Relaxed structures: Ga4TeSeS2

One point defect at a time was put into Ga4TeSeS2: Te-on-S antisite (site 1 of 2); Te-on-Ga antisite (site 4 of 4). The perfect cell has 32 atoms. Its lattice was held, and the atoms relaxed.

Ga4TeSeS2 (P3m1), relaxed in PBE+D3(BJ) (GPAW):
{"group": "P3m1", "cell": {"a": 3.776, "c": 15.826}, "sites": [["Ga", "1b", "1/3", "2/3", 0.1832], ["Ga", "1b", "1/3", "2/3", 0.3382], ["Ga", "1c", "2/3", "1/3", 0.6586], ["Ga", "1c", "2/3", "1/3", 0.8129], ["S", "1b", "1/3", "2/3", 0.5945], ["S", "1c", "2/3", "1/3", 0.4018], ["Se", "1c", "2/3", "1/3", 0.1082], ["Te", "1b", "1/3", "2/3", 0.9026]]}

A neutral Te-on-S antisite (site 1 of 2) in Ga4TeSeS2 (P3m1), 32-atom cell, relaxed in PBE+D3(BJ) (GPAW):
{"group": "P3m1", "cell": {"a": 7.551, "c": 15.826}, "sites": [["Ga", "1a", 0, 0, 0.1842], ["Ga", "1a", 0, 0, 0.3378], ["Ga", "1c", "2/3", "1/3", 0.6654], ["Ga", "1c", "2/3", "1/3", 0.8203], ["Ga", "3d", 0.1687, 0.3375, 0.8209], ["Ga", "3d", 0.1727, 0.3453, 0.6668], ["Ga", "3d", 0.5006, 0.0012, 0.1847], ["Ga", "3d", 0.5008, 0.0016, 0.3386], ["S", "1c", "2/3", "1/3", 0.4043], ["S", "3d", 0.0005, 0.5003, 0.6015], ["S", "3d", 0.1672, 0.3344, 0.4017], ["Se", "1a", 0, 0, 0.8928], ["Se", "3d", 0.5007, 0.0015, 0.8966], ["Te", "1a", 0, 0, 0.5819], ["Te", "1c", "2/3", "1/3", 0.0947], ["Te", "3d", 0.1669, 0.3338, 0.0955]]}

A neutral Te-on-Ga antisite (site 4 of 4) in Ga4TeSeS2 (P3m1), 32-atom cell, spin-polarized, relaxed in PBE+D3(BJ) (GPAW):
{"group": "P3m1", "cell": {"a": 7.551, "c": 15.826}, "sites": [["Ga", "1a", 0, 0, 0.1768], ["Ga", "1c", "2/3", "1/3", 0.6632], ["Ga", "1c", "2/3", "1/3", 0.8176], ["Ga", "3d", 0.0037, 0.5019, 0.1866], ["Ga", "3d", 0.0049, 0.5024, 0.3406], ["Ga", "3d", 0.1665, 0.333, 0.6611], ["Ga", "3d", 0.1666, 0.3331, 0.8161], ["S", "1a", 0, 0, 0.5968], ["S", "1c", "2/3", "1/3", 0.4018], ["S", "3d", 0.1909, 0.3818, 0.416], ["S", "3d", 0.5009, 0.0019, 0.5987], ["Se", "1a", 0, 0, 0.8913], ["Se", "3d", 0.0011, 0.5006, 0.8917], ["Te", "1a", 0, 0, 0.3432], ["Te", "1c", "2/3", "1/3", 0.0995], ["Te", "3d", 0.1696, 0.3392, 0.0925]]}
